Relaxed structures: CsRbBi2S4

The amount of Ge in CsRbBi2S4 was varied, by putting it in place of one Bi atom (site 2 of 2) in cells of 32 and 16 atoms. In each cell the atoms and the lattice relaxed.

Ge substituting for Bi (site 2 of 2) in CsRbBi2S4 (C2), 12.5% Ge, relaxed in r2SCAN (VASP):
32
Lattice="0 10.2196 0 -8.0058 5.1098 6.0063 1.9806 0 12.3321" pbc="T T T"
S -0.053 5.772 2.818
Rb -1.523 2.776 2.948
Bi -1.807 7.571 3.135
S -3.901 6.085 3.503
S -6.148 12.467 5.809
S -1.496 7.419 6.014
Bi 0.864 0.616 6.07
S -1.021 2.309 6.239
Bi -3.382 5.726 6.182
Cs -3.56 10.219 6.152
S -5.296 7.396 7.191
S 1.384 0.975 8.749
S -3.334 5.155 9.015
Bi -0.71 2.461 9.118
Ge -5.262 6.262 9.129
Rb -5.262 12.653 9.129
S -7.189 5.155 9.244
Rb -0.995 7.886 9.304
S -2.464 10.882 9.434
S -5.227 7.396 11.068
S -0.435 2.566 11.945
Cs -6.963 10.219 12.106
Bi -2.291 11.021 12.232
Bi 1.754 5.912 12.353
S -4.375 12.467 12.449
Cs -2.688 5.25 12.506
S -0.102 7.676 12.64
S -2.249 10.97 15.105
Rb -4.271 8.362 15.295
Bi -4.271 12.525 15.295
S -6.293 10.97 15.486
Cs -5.855 5.25 18.085

Ge substituting for Bi (site 2 of 2) in CsRbBi2S4 (C2), 12.5% Ge, relaxed in PBEsol (VASP):
32
Lattice="0 9.8817 0 -7.9427 4.9408 5.99 1.9042 0 12.2176" pbc="T T T"
S -0.06 5.587 2.78
Rb -1.587 2.711 2.958
Bi -1.801 7.389 3.13
S -3.844 5.815 3.525
S -6.129 12.052 5.786
Bi 0.725 0.557 5.981
S -1.424 7.283 5.951
Cs -3.569 9.909 6.142
S -1.119 2.342 6.207
Bi -3.269 5.498 6.177
S -5.226 7.119 7.123
S 1.301 0.874 8.633
Bi -0.742 2.448 9.028
S -3.279 4.931 8.99
Ge -5.243 6.006 9.074
Rb -5.243 12.194 9.074
S -7.207 4.931 9.158
Rb -0.956 7.652 9.2
S -2.484 10.528 9.378
S -5.26 7.119 11.025
S -0.427 2.584 11.859
Cs -6.917 9.909 12.006
Bi -2.239 10.656 12.144
Bi 1.6 5.715 12.232
Cs -2.724 5.112 12.431
S -4.357 12.052 12.362
S -0.212 7.525 12.516
S -2.261 10.526 15.007
Rb -4.291 8.008 15.183
Bi -4.291 12.076 15.183
S -6.321 10.526 15.359
Cs -5.857 5.112 17.934

Ge substituting for Bi (site 2 of 2) in CsRbBi2S4 (C2), 25% Ge, relaxed in r2SCAN (VASP):
16
Lattice="-1.0256 -5.2105 -6.1831 -1.0256 5.2105 -6.1831 8.5966 0 0.2773" pbc="T T T"
S 2.543 0.174 -9.264
Rb 0.611 -2.411 -9.205
Ge 0.611 1.306 -9.205
S -1.321 0.174 -9.146
S 0.595 2.416 -7.275
S 5.316 -2.543 -6.219
Bi 7.2 0.717 -6.032
Bi 3.643 -4.494 -5.918
Cs 3.019 0.198 -5.772
S 5.528 2.668 -5.731
S 1.652 -2.794 -4.953
S 7.761 0.816 -3.34
Rb 5.935 -2.21 -2.884
Bi 5.935 2.58 -2.884
S 4.109 0.816 -2.427
Cs 0.253 0.198 -0.272

Ge substituting for Bi (site 2 of 2) in CsRbBi2S4 (C2), 25% Ge, relaxed in PBEsol (VASP):
16
Lattice="-0.9876 -4.9951 -6.0847 -0.9876 4.9951 -6.0847 8.6066 0 0.2183" pbc="T T T"
Rb 0.67 -2.399 -9.072
S -1.321 0.079 -9.063
S 2.662 0.079 -9.082
Ge 0.67 1.164 -9.072
Bi 4.974 -2.388 -8.963
S 0.596 2.27 -7.118
S 5.426 -2.3 -6.154
Bi 7.166 0.683 -6.028
Bi 3.769 -4.312 -5.814
Cs 3.076 0.223 -5.675
S 5.509 2.695 -5.688
S 1.732 -2.725 -4.943
S 7.759 0.773 -3.398
Rb 5.961 -2.123 -2.879
S 4.164 0.773 -2.359
Cs 0.24 0.223 -0.301
